Crystal record: Ti2PtSi2 (Immm)

The starting structure is a calculated one from the Alexandria database (agm003404211).

How was it computed?
We optimised the atoms and lattice with plane-wave r2SCAN in our DFT code, keeping the symmetry. For comparison we relaxed it with the hybrid HSE06 (our DFT code).

Computing times, on virtual CPUs of a shared AMD EPYC server
Method | k-points | One run
r2SCAN (our DFT code) | 11×11×11 | 61 s on 1 CPU
LAK (VASP) | 11×11×11 | not given
TM (VASP) | 11×11×11 | not given
HSEsol (our DFT code) | 9×9×9 | 41 s on 6 CPUs
HSE06 (our DFT code) | 9×9×9 | 52 s on 6 CPUs
PBEsol+DMFT (w2dynamics) | 10×10×10 | not given
One run is the wall time to compute the 5-atom cell from scratch, at fixed geometry with those k-points, plus any analysis of its bands, orbitals and charges, which differs between methods. DMFT's k-points and times are for primitive cells, which can have fewer atoms, and one run covers its bands and all the iterations of its loop.

The plasma energy is the unscreened one, from the bands' slopes on the Fermi surface, which was sampled on a fine grid of its own, and not on the k-mesh. It is not the plasmon's energy, which is shifted by transitions between bands. Among metals that have been measured, Drude fits to optical data mostly come within 10% of such values for simple and noble metals. They are up to about 40% lower for transition metals and their compounds, and lower still for strongly correlated ones. The mean over directions is a root mean square. Spin-orbit coupling can matter with Pt: in tests on metals with 5d elements, it lowered the plasma energy by 5% typically and 17% at most. The resistivity is only the part that phonons cause in a perfect, ordered crystal, by the Boltzmann equation with harmonic phonons and no thermal expansion. In tests, half of 74 compounds measured 1.1 to 2 times r2SCAN's value, or 1.2 to 2.1 times PBEsol's, in part from their defects. A quarter measured more, carbides often several times as much, and a few about a third less than was computed. Spin-orbit coupling is left out, and can matter with Pt: in tests with Ta, W, Re, Ir and Pt, leaving it out put the resistivity 4 to 36% low. The mean over directions is the inverse of the mean conductivity, and is near a polycrystal's value. HSE06 tends to make a metal's bands too wide and its moments too large, so a GGA is often nearer to measurement.

Where are the atoms?
The crystal is orthorhombic (Immm). Its primitive cell in extended XYZ format, in Å:
5
Lattice="-1.8766 2.6099 3.8117 1.8766 -2.6099 3.8117 1.8766 2.6099 -3.8117" pbc="T T T"
Si 0 1.467 0
Si 0 3.753 0
Ti 0 0 2.291
Ti 0 0 5.333
Pt 1.877 0 0

What does the calculation predict?
Property | r2SCAN | HSE06
Formation energy (eV/atom) | −0.884 | −0.921
Volume per atom (Å³) | 14.94 | 14.81
Resistivity from phonons at 300 K (mean over directions), in μΩ cm | 30.2 | n/a
Drude plasma energy (mean over directions), in eV | 3.84 | n/a

It has no band gap in r2SCAN, and the states at the Fermi level are mainly Ti d. It has none in HSEsol or HSE06 either. Dynamical mean-field theory (PBEsol+DMFT in w2dynamics; U = 3.7 eV and J = 0.57 eV on Ti d) describes the paramagnet at 600 K. Such results depend on U and J. The paramagnet is a Fermi liquid. It has a mass enhancement of 1.2 and no large unscreened d moment.

What is known of its stability?
At 0 K, r2SCAN finds no imaginary vibration in a supercell of 320 atoms.